Monoclinic SnMoSe4 from first principles

SnMoSe4 was derived from SnPtSe4 (P-1) by replacing Pt by Mo.

VASP relaxed the cell in r2SCAN+rVV10, with PBE PAW potentials (Se, Mo_sv, Sn_d), a 500 eV cutoff, Gaussian smearing of 0.1 eV. That geometry also served for revTPSS (VASP) and TASK (VASP). A copy was also relaxed with rev-vdW-DF2 (VASP).

Computing times, on virtual CPUs of a shared Intel Xeon server
Method | k-points | One run
r2SCAN+rVV10 (VASP) | 10×10×6 | 4.1 min on 4 CPUs
rev-vdW-DF2 (VASP) | 10×10×6 | 4.3 min on 2 CPUs
revTPSS (VASP) | 10×10×6 | 8.3 min on 2 CPUs
TASK (VASP) | 10×10×6 | 27 min on 2 CPUs
HSE06 (VASP) | 6×6×4 | 31 min on 16 CPUs
One run is the wall time to compute the 6-atom cell from scratch, at fixed geometry with those k-points, plus any analysis of its bands, orbitals and charges, which differs between methods.

A machine-learned potential finds that this structure, once disturbed, distorts and gains at least 39 meV per atom. Optical values are for the mean permittivity over polarisations, from direct transitions, broadened by 0.1 eV or more, and lack excitons, local fields and phonons. They have a k-mesh of their own (16×16×10), which can leave them a few per cent off. Free electrons have Gaussian fillings of 0.2 eV here, and an assumed damping of 0.1 eV. In tests on known metals, the reflectance of orange or red light was typically 5 points off, but up to 30 in coloured ones such as copper and gold. In tests on known crystals, the index and extinction at 193 nm were typically 0.1 off, and at times 0.6. TASK is a meta-GGA for band gaps, whose exchange depends strongly on the kinetic energy density, with LDA correlation. The density of states is a broadened average over interpolated bands, and can be 20% or more from the value at the Fermi level itself.

Formation energy (eV/atom): r2SCAN+rVV10 gives −0.372, rev-vdW-DF2 gives −0.311
Volume per atom (Å³): r2SCAN+rVV10 gives 24.56, rev-vdW-DF2 gives 24.37
Reflectance at 589 nm (%): r2SCAN+rVV10 gives 27.4, rev-vdW-DF2 gives 33.0, TASK gives 26.0
Refractive index at 589 nm: r2SCAN+rVV10 gives 2.32, rev-vdW-DF2 gives 2.61, TASK gives 2.04
Extinction coefficient at 193 nm: r2SCAN+rVV10 gives 2.19, rev-vdW-DF2 gives 2.24, TASK gives 1.94
Density of states at E_F (states/eV per atom): r2SCAN+rVV10 gives 0.54, rev-vdW-DF2 gives 0.65, revTPSS gives 0.62, TASK gives 0.44

It has no band gap in r2SCAN+rVV10, and the states at the Fermi level are mainly Mo d and Se p.

The crystal is monoclinic (C2/m). Its primitive cell in extended XYZ format, in Å:
6
Lattice="3.5822 -0.0678 -0.0102 -1.674 6.2245 -0.0374 -0.003 -1.1549 6.6515" pbc="T T T"
Se 0.029 1.174 2.222
Se 1.877 3.828 4.382
Se 0.088 4.525 0.765
Se 1.817 0.477 5.839
Sn 1.79 -0.611 3.321
Mo 0 0 0